Relaxed structures: TiSi2

Films of TiSi2 with (100) faces were cut to different thicknesses. Each has the bulk's composition, and bare surfaces. The in-plane lattice was held at the bulk's, and all atoms relaxed.

TiSi2 (Fddd), relaxed in LDA (VASP):
{"group": "Fddd", "origin": 2, "cell": {"a": 4.737, "b": 8.14, "c": 8.448}, "sites": [["Si", "16f", 0.125, 0.2895, 0.125], ["Ti", "8b", 0.125, 0.125, 0.625]]}

The (100) surface of TiSi2 (Fddd), 3.6 Å film, relaxed in LDA (VASP):
9
Lattice="5.8658 0.0003 0 -0.2178 5.8618 0 0 0 15.3684" pbc="T T F"
Ti 2.933 0 6.586
Si 4.612 1.972 6.608
Si 1.036 3.89 6.608
Ti 0 0 7.684
Si 1.736 1.802 7.684
Si 3.912 4.06 7.684
Si 3.849 1.18 8.76
Ti -0.109 2.931 8.782
Si 1.799 4.682 8.76

The (100) surface of TiSi2 (Fddd), 4.7 Å film, relaxed in LDA (VASP):
12
Lattice="5.8658 0.0003 0 -0.2178 5.8618 0 0 0 16.5525" pbc="T T F"
Ti 2.933 0 6.561
Si 4.585 1.87 6.676
Si 1.063 3.992 6.676
Si 1.87 1.915 7.614
Si 3.778 3.948 7.614
Ti 0 0 7.768
Ti -0.109 2.931 8.784
Si 3.887 1.017 8.938
Si 1.761 4.845 8.938
Si 1.172 1.061 9.877
Si 4.476 4.801 9.877
Ti 2.824 2.931 9.991

The (100) surface of TiSi2 (Fddd), 5.9 Å film, relaxed in LDA (VASP):
15
Lattice="5.8658 0.0003 0 -0.2178 5.8618 0 0 0 17.7367" pbc="T T F"
Ti 2.933 0 6.538
Si 4.572 1.91 6.707
Si 1.076 3.952 6.707
Si 1.844 1.891 7.643
Si 3.804 3.971 7.643
Ti 0 0 7.718
Si 3.799 0.899 8.868
Ti -0.109 2.931 8.868
Si 1.85 4.964 8.868
Ti 2.824 2.931 10.018
Si 1.003 1.018 10.093
Si 4.645 4.844 10.093
Si 4.781 1.71 11.03
Si 0.867 4.153 11.03
Ti 2.933 0 11.199
